Trigonal LaYSnSe from first principles

This crystal was built from LaYGeSe (R3m) by replacing Ge by Sn.

We optimised the atoms and lattice with plane-wave r2SCAN in our DFT code, keeping the symmetry. For comparison we relaxed it with PBEsol (our DFT code).

Computing times, on virtual CPUs of a shared AMD EPYC server
Method | k-points | One run
r2SCAN (our DFT code) | 11×11×11 | 68 s on 1 CPU
PBEsol (our DFT code) | 11×11×11 | 55 s on 1 CPU
LAK (VASP) | 11×11×11 | not given
OFR2 (VASP) | 11×11×11 | not given
HISS (our DFT code) | 9×9×9 | 62 s on 8 CPUs
HSE06 (our DFT code) | 9×9×9 | 58 s on 8 CPUs
One run is the wall time to compute the 4-atom cell from scratch, at fixed geometry with those k-points, plus any analysis of its bands, orbitals and charges, which differs between methods.

The plasma energy is the unscreened one, from the bands' slopes on the Fermi surface, which was sampled on a fine grid of its own, and not on the k-mesh. It is not the plasmon's energy, which is shifted by transitions between bands. Among metals that have been measured, Drude fits to optical data mostly come within 10% of such values for simple and noble metals. They are up to about 40% lower for transition metals and their compounds, and lower still for strongly correlated ones. The mean over directions is a root mean square. The resistivity is only the part that phonons cause in a perfect, ordered crystal, by the Boltzmann equation with harmonic phonons and no thermal expansion. In tests, half of 74 compounds measured 1.1 to 2 times r2SCAN's value, or 1.2 to 2.1 times PBEsol's, in part from their defects. A quarter measured more, carbides often several times as much, and a few about a third less than was computed. The mean over directions is the inverse of the mean conductivity, and is near a polycrystal's value.

Formation energy (eV/atom): r2SCAN gives −1.510, PBEsol gives −1.326
Volume per atom (Å³): r2SCAN gives 29.88, PBEsol gives 28.33
Resistivity from phonons at 300 K (mean over directions), in μΩ cm: PBEsol gives 63.0
Drude plasma energy (mean over directions), in eV: r2SCAN gives 2.16, PBEsol gives 2.38

It has no band gap in r2SCAN, and the states at the Fermi level are mainly Sn p and Y d. It has none in HISS or HSE06 either.

At 0 K, r2SCAN finds no imaginary vibration in a supercell of 256 atoms.

{"space_group": "R3m (No. 160, hexagonal axes)", "abc_angstrom": [4.386, 4.386, 21.526], "angles": [90, 90, 120], "sites": [["Sn", "3a", 0, 0, 0.7504], ["Se", "3a", 0, 0, 0.2415], ["Y", "3a", 0, 0, 0.4973], ["La", "3a", 0, 0, 0.9948]]}